Relaxed structures: Hf2ZrSe5Te

In Hf2ZrSe5Te, a fraction x of the Hf atoms was replaced by Sn. Every composition used one cell of 9 atoms with 2 of these sites, and the atoms and the lattice relaxed.

Hf2ZrSe5Te (Cm), relaxed in r2SCAN+D3(BJ) (our DFT code):
{"group": "Cm", "cell": {"a": 14.29, "b": 3.801, "c": 9.155, "beta": 106.68}, "sites": [["Hf", "2a", 0.3297, 0, 0.6662], ["Hf", "2a", 0.4989, 0.5, 0.0064], ["Se", "2a", 0.0264, 0, 0.3046], ["Se", "2a", 0.1353, 0.5, 0.0317], ["Se", "2a", 0.1971, 0.5, 0.6397], ["Se", "2a", 0.3017, 0, 0.3634], ["Se", "2a", 0.3622, 0, 0.9688], ["Te", "2a", 0.4837, 0.5, 0.6858], ["Zr", "2a", 0.165, 0.5, 0.3334]]}

Hf2ZrSe5Te (Cm), relaxed in rVV10 (our DFT code):
{"group": "Cm", "cell": {"a": 14.311, "b": 3.84, "c": 9.195, "beta": 106.04}, "sites": [["Hf", "2a", 0.3292, 0, 0.6663], ["Hf", "2a", 0.4986, 0.5, 0.0073], ["Se", "2a", 0.0253, 0, 0.307], ["Se", "2a", 0.1369, 0.5, 0.0293], ["Se", "2a", 0.1952, 0.5, 0.6408], ["Se", "2a", 0.3039, 0, 0.3613], ["Se", "2a", 0.3601, 0, 0.9711], ["Te", "2a", 0.4852, 0.5, 0.6846], ["Zr", "2a", 0.1657, 0.5, 0.3324]]}

Hf2ZrSe5Te (Cm), relaxed in vdW-DF-cx (SIESTA):
{"group": "Cm", "cell": {"a": 14.144, "b": 3.771, "c": 9.063, "beta": 106.25}, "sites": [["Hf", "2a", 0.3291, 0, 0.6664], ["Hf", "2a", 0.4988, 0.5, 0.0073], ["Se", "2a", 0.0246, 0, 0.3077], ["Se", "2a", 0.1376, 0.5, 0.028], ["Se", "2a", 0.1942, 0.5, 0.6417], ["Se", "2a", 0.3049, 0, 0.3607], ["Se", "2a", 0.3595, 0, 0.9719], ["Te", "2a", 0.4856, 0.5, 0.6839], ["Zr", "2a", 0.1658, 0.5, 0.3326]]}

HfSnZrSe5Te (Cm), relaxed in rVV10 (our DFT code):
{"group": "Cm", "cell": {"a": 14.467, "b": 3.836, "c": 9.3, "beta": 104.74}, "sites": [["Hf", "2a", 0.3221, 0, 0.6594], ["Se", "2a", 0.0269, 0, 0.3141], ["Se", "2a", 0.1488, 0.5, 0.0412], ["Se", "2a", 0.1937, 0.5, 0.6463], ["Se", "2a", 0.3022, 0, 0.3644], ["Se", "2a", 0.3595, 0, 0.9651], ["Sn", "2a", 0.0033, 0, 0.999], ["Te", "2a", 0.4802, 0.5, 0.6726], ["Zr", "2a", 0.1632, 0.5, 0.3379]]}

HfSnZrSe5Te (Cm), relaxed in vdW-DF-cx (SIESTA):
{"group": "Cm", "cell": {"a": 14.292, "b": 3.782, "c": 9.183, "beta": 105.16}, "sites": [["Hf", "2a", 0.3225, 0, 0.6597], ["Se", "2a", 0.0262, 0, 0.3145], ["Se", "2a", 0.1496, 0.5, 0.0405], ["Se", "2a", 0.1929, 0.5, 0.6463], ["Se", "2a", 0.3029, 0, 0.3638], ["Se", "2a", 0.3586, 0, 0.9655], ["Sn", "2a", 0.0035, 0, 0.9991], ["Te", "2a", 0.4805, 0.5, 0.6725], ["Zr", "2a", 0.1633, 0.5, 0.338]]}

Sn2ZrSe5Te (Cm), relaxed in rVV10 (our DFT code):
{"group": "Cm", "cell": {"a": 13.943, "b": 3.926, "c": 9.382, "beta": 102.09}, "sites": [["Se", "2a", 0.0257, 0, 0.3106], ["Se", "2a", 0.1474, 0.5, 0.0329], ["Se", "2a", 0.183, 0.5, 0.6338], ["Se", "2a", 0.3037, 0, 0.3543], ["Se", "2a", 0.3553, 0, 0.9794], ["Sn", "2a", 0.0009, 0, 0.0099], ["Sn", "2a", 0.3265, 0, 0.6732], ["Te", "2a", 0.4886, 0.5, 0.6809], ["Zr", "2a", 0.1688, 0.5, 0.3248]]}

Sn2ZrSe5Te (Cm), relaxed in vdW-DF-cx (SIESTA):
{"group": "Cm", "cell": {"a": 14.003, "b": 3.859, "c": 9.235, "beta": 103.03}, "sites": [["Se", "2a", 0.0263, 0, 0.3129], ["Se", "2a", 0.1475, 0.5, 0.0328], ["Se", "2a", 0.1836, 0.5, 0.6353], ["Se", "2a", 0.3029, 0, 0.3538], ["Se", "2a", 0.3572, 0, 0.9797], ["Sn", "2a", 0.0021, 0, 0.0087], ["Sn", "2a", 0.326, 0, 0.6693], ["Te", "2a", 0.487, 0.5, 0.6801], ["Zr", "2a", 0.1674, 0.5, 0.3274]]}
